Relaxed structures: MnCo2Ge

The amount of Ni in MnCo2Ge was varied, by putting it in place of one Co atom in cells of 32, 16 and 8 atoms. In each cell the atoms and the lattice relaxed.

MnCo2Ge (Fm-3m), spin-polarized, relaxed in PW91 (GPAW):
{"group": "Fm-3m", "cell": {"a": 5.742}, "sites": [["Co", "8c", 0.25, 0.25, 0.25], ["Ge", "4b", 0, 0, 0.5], ["Mn", "4a", 0, 0, 0]]}

Ni substituting for Co in MnCo2Ge (Fm-3m), 6.25% Ni, spin-polarized, relaxed in PBE (VASP):
{"group": "F-43m", "cell": {"a": 11.482}, "sites": [["Co", "4b", 0, 0, 0.5], ["Co", "4c", 0.25, 0.25, 0.25], ["Co", "4d", 0.25, 0.25, 0.75], ["Co", "24f", 0, 0, 0.2491], ["Co", "24g", 0.0001, 0.25, 0.75], ["Ge", "16e", 0.1248, 0.1248, 0.3752], ["Ge", "16e", 0.1262, 0.1262, 0.8738], ["Mn", "16e", 0.1248, 0.1248, 0.6248], ["Mn", "16e", 0.126, 0.126, 0.126], ["Ni", "4a", 0, 0, 0]]}

Ni substituting for Co in MnCo2Ge (Fm-3m), 12.5% Ni, spin-polarized, relaxed in PBE (VASP):
{"group": "P-43m", "cell": {"a": 5.748}, "sites": [["Co", "1a", 0, 0, 0], ["Co", "3c", 0, 0.5, 0.5], ["Co", "3d", 0, 0, 0.5], ["Ge", "4e", 0.2486, 0.2486, 0.7514], ["Mn", "4e", 0.2488, 0.2488, 0.2488], ["Ni", "1b", 0.5, 0.5, 0.5]]}

Ni substituting for Co in MnCo2Ge (Fm-3m), 25% Ni, spin-polarized, relaxed in PBE (VASP):
8
Lattice="0 -2.8752 -2.8752 0 -2.8752 2.8752 -5.7851 0 0" pbc="T T T"
Ni -4.339 -1.438 -1.438
Co -1.446 -1.438 -1.438
Mn -2.878 -2.875 0
Ge -0.014 -2.875 0
Ge -2.879 0 0
Mn -0.014 0 0
Co -4.339 -1.438 1.438
Co -1.446 -1.438 1.438

Ni substituting for Co in MnCo2Ge (Fm-3m), 25% Ni, spin-polarized, relaxed in PW91 (GPAW):
8
Lattice="0 -2.8799 -2.8799 0 -2.8799 2.8799 -5.7815 0 0" pbc="T T T"
Ni -4.336 -1.44 -1.44
Co -1.445 -1.44 -1.44
Mn -2.878 -2.88 0
Ge -0.009 -2.88 0
Ge -2.882 0 0
Mn -0.013 0 0
Co -4.336 -1.44 1.44
Co -1.445 -1.44 1.44
